Relaxed structures: InGaNAs

Films of InGaNAs with (11-20) faces were cut to different thicknesses. Each has the bulk's composition, and bare surfaces. Indices refer to the conventional cell of the ordered crystal (R3m). The in-plane lattice was held at the bulk's, and all atoms relaxed.

InGaNAs (R3m), relaxed in LDA (VASP):
{"group": "R3m", "cell": {"a": 3.589, "c": 19.576}, "sites": [["As", "3a", 0, 0, 0.9881], ["Ga", "3a", 0, 0, 0.8616], ["In", "3a", 0, 0, 0.3952], ["N", "3a", 0, 0, 0.5051]]}

The (11-20) surface of InGaNAs (R3m), 3.6 Å film, relaxed in LDA (VASP):
8
Lattice="6.8455 -0.0189 0 -1.8662 5.9312 0 0 0 14.787" pbc="T T F"
As -0.667 2.986 5.915
In 5.427 0.766 7.083
Ga 1.312 3.869 7.108
N 1.708 5.692 7.108
Ga 2.245 0.903 7.679
N 2.642 2.727 7.679
In 4.494 3.731 7.704
As 0.266 0.02 8.872

The (11-20) surface of InGaNAs (R3m), 5.4 Å film, relaxed in LDA (VASP):
12
Lattice="6.8455 -0.0189 0 -1.8662 5.9312 0 0 0 16.5741" pbc="T T F"
As -0.853 3.185 5.94
In 5.388 0.7 6.474
N 1.656 5.731 6.788
Ga 1.375 3.878 6.919
As 0.257 0.042 8.287
Ga 2.639 0.719 8.287
N 2.498 2.815 8.287
In 4.684 3.441 8.287
Ga 1.375 3.878 9.655
N 1.656 5.731 9.786
In 5.388 0.7 10.1
As -0.853 3.185 10.634

The (11-20) surface of InGaNAs (R3m), 7.1 Å film, relaxed in LDA (VASP):
16
Lattice="6.8455 -0.0189 0 -1.8662 5.9312 0 0 0 18.3611" pbc="T T F"
As -0.815 3.186 5.781
In 5.363 0.766 6.52
N 1.709 5.7 7.046
Ga 1.296 3.849 7.063
In 4.578 3.517 7.986
As 0.197 0.076 8.315
Ga 2.614 0.764 8.348
N 2.486 2.834 8.252
As -0.736 3.042 10.046
Ga 1.681 3.73 10.013
N 1.553 5.8 10.109
In 5.512 0.551 10.375
Ga 2.229 0.883 11.298
N 2.642 2.735 11.315
In 4.43 3.732 11.842
As 0.118 0.221 12.58
